Crystal record: BiSb5Te6 (P3m1)

The starting structure is that of SbTe (P-3m1), with 1/6 of the Sb replaced by Bi in one ordered arrangement.

We optimised the atoms and lattice with plane-wave PBE+D3(BJ) in VASP, keeping the symmetry. We then ran the hybrid PBEsol0 (VASP) on the result. For comparison we relaxed it with the machine-learned potential PET-OMAD-S+D3(BJ).

Computing times, on virtual CPUs of a shared server
Method | k-points | One run
PBE+D3(BJ) (VASP) | 7×7×1 | 2.9 min on 1 CPU
PBEsol0 (VASP) | 4×4×1 | 2.4 min on 6 CPUs
PET-OMAD-S+D3(BJ) | n/a | under 1 s on 1 CPU
One run is the wall time to compute the 12-atom cell from scratch, at fixed geometry with those k-points, plus any analysis of its bands, orbitals and charges, which differs between methods.

The PBEsol0 k-mesh misses a band edge, which was reached by a step of 0.39 eV along the PBE+D3(BJ) bands. Spin-orbit coupling is left out of the properties listed below, though the crystal holds Bi and Te.

The crystal is trigonal (P3m1). Its primitive cell in fractional coordinates:
a, b, c = 4.317, 4.317, 23.43 Å; α, β, γ = 90°, 90°, 120°
Sb 0 0 0.8707
Sb 0.6667 0.3333 0.7055
Sb 0.3333 0.6667 0.297
Sb 0.6667 0.3333 0.468
Sb 0.3333 0.6667 0.5343
Te 0.6667 0.3333 0.9428
Te 0.3333 0.6667 0.0506
Te 0.6667 0.3333 0.2146
Te 0.3333 0.6667 0.7877
Te 0 0 0.6328
Te 0 0 0.3693
Bi 0 0 0.1266

Property | Method and value
Band gap (eV) | PBEsol0 gives 0.64
Formation energy (eV/atom) | PBE+D3(BJ) gives −0.127, PET-OMAD-S+D3(BJ) gives −0.121
Volume per atom (Å³) | PBE+D3(BJ) gives 31.51, PET-OMAD-S+D3(BJ) gives 29.69
Bulk modulus (GPa) | PET-OMAD-S+D3(BJ) gives 49

LDA in the program GPAW disagrees on the band gap, giving 0.00 eV.

At 0 K, PET-OMAD-S+D3(BJ) finds no imaginary vibration in a supercell of 48 atoms.